Computed properties of BiSc3Se6 (Pm)

This crystal was derived from BiSb3Te6 (Pm; itself made from Sb2Te3 by substitution) by replacing Te by Se, then replacing Sb by Sc.

The geometry is from r2SCAN+D3(BJ) (500 eV cutoff) under symmetry constraints. Values from the hybrid HSE06+D3(BJ) and rVV10 follow a separate relaxation.

Computing times, on virtual CPUs of a shared Intel Xeon server
Method | k-points | One run
r2SCAN+D3(BJ) | 5×8×3 | 3 min on 2 CPUs
rVV10 | 5×8×3 | 2.7 min on 1 CPU
HSE06+D3(BJ) | 3×4×2 | 1.8 min on 2 CPUs
One run is the wall time to compute the 10-atom cell from scratch, at fixed geometry with those k-points, plus any analysis of its bands, orbitals and charges, which differs between methods. Semilocal runs correct the energies, forces and stresses of HSE06+D3(BJ) for a coarse k-mesh, and a single run's time leaves them out.

Spin-orbit coupling is left out of the properties listed below, though the crystal holds Bi. HSE06+D3(BJ): In tests on layered crystals, this functional made a layer's own lattice about 1% too small, and put the layers about 3% too close. The HSE06+D3(BJ) k-mesh is coarse, which can put its gap about 0.05 eV off.

The crystal is monoclinic, Pm (No. 6), with a = 6.833 Å, b = 3.904 Å, c = 9.760 Å, β = 103.9°. Its sites are Sc 1a (0.602, 0, 0.808), 1a (0.385, 0, 0.171), 1b (0.103, 1/2, 0.806); Se 1a (0.755, 0, 0.355), 1a (0.227, 0, 0.668), 1a (0.008, 0, 0.986), 1b (0.306, 1/2, 0.334), 1b (0.721, 1/2, 0.671), 1b (0.489, 1/2, 0.992); Bi 1b (0.904, 1/2, 0.210).

Property | Method and value
Band gap (eV) | r2SCAN+D3(BJ) gives 1.52, HSE06+D3(BJ) gives 1.75, rVV10 gives 1.24
Formation energy (eV/atom) | r2SCAN+D3(BJ) gives −1.549, HSE06+D3(BJ) gives −1.555, rVV10 gives −1.310
Volume per atom (Å³) | r2SCAN+D3(BJ) gives 25.27, HSE06+D3(BJ) gives 23.92, rVV10 gives 26.05
Harmonic-mean electron mass (m_e) | r2SCAN+D3(BJ) gives 0.964, HSE06+D3(BJ) gives 0.694

In r2SCAN+D3(BJ) the gap is indirect; the valence edge is mainly Se p; the conduction edge is mainly Sc d.

At 0 K, r2SCAN+D3(BJ) finds no imaginary vibration at the zone centre.